Monoclinic Cu2CdGeSeTe3 from first principles

The starting structure is a calculated one from the Open Quantum Materials Database.

How was it computed?
We optimised the atoms and lattice with plane-wave HSE06 in VASP, keeping the symmetry. For comparison we relaxed it with r2SCAN (VASP), the machine-learned potential PET-OMat-S and PBEsol (GPAW).

Computing times, on virtual CPUs of a shared Intel Xeon server
Method | k-points | One run
HSE06 (VASP) | 3×3×3 | not given
PBEsol (GPAW) | 7×7×7 | 2.3 min on 6 CPUs
r2SCAN (VASP) | 7×7×7 | not given
PET-OMat-S | n/a | under 1 s on 1 CPU
One run is the wall time to compute the 8-atom cell from scratch, at fixed geometry with those k-points, plus any analysis of its bands, orbitals and charges, which differs between methods. Semilocal runs correct the energies, forces and stresses of HSE06 (VASP) for a coarse k-mesh, and a single run's time leaves them out.

Spin-orbit coupling is left out of the properties listed below, though the crystal holds Te. The HSE06 k-mesh is coarse, which can put its gap about 0.05 eV off. The density of states is a broadened average over interpolated bands, and can be 20% or more from the value at the Fermi level itself.

Where are the atoms?
Monoclinic, Cm (No. 8), with a = 8.601 Å, b = 8.647 Å, c = 7.252 Å, β = 125.6°
Cu 4b (0.000, 0.236, 0.999)
Ge 2a (0.997, 0, 0.517)
Se 2a (0.902, 0, 0.772)
Cd 2a (0.516, 0, 0.520)
Te 2a (0.371, 0, 0.788), 4b (0.369, 0.265, 0.240)

What is known of its stability?
At 0 K, PET-OMat-S finds no imaginary vibration in a supercell of 64 atoms.

What does the calculation predict?
Property | HSE06 | r2SCAN | PET-OMat-S | PBEsol
Band gap (eV) | 0.74 | 0.11 | n/a | 0.00
Formation energy (eV/atom) | −0.337 | −0.271 | −0.221 | −0.179
Volume per atom (Å³) | 27.39 | 27.22 | 28.01 | 26.51
Bulk modulus (GPa) | n/a | n/a | 48 | n/a
Density of states at E_F (states/eV per atom) | n/a | n/a | n/a | 0.06

In HSE06 the valence edge is mainly Te p and Cu d.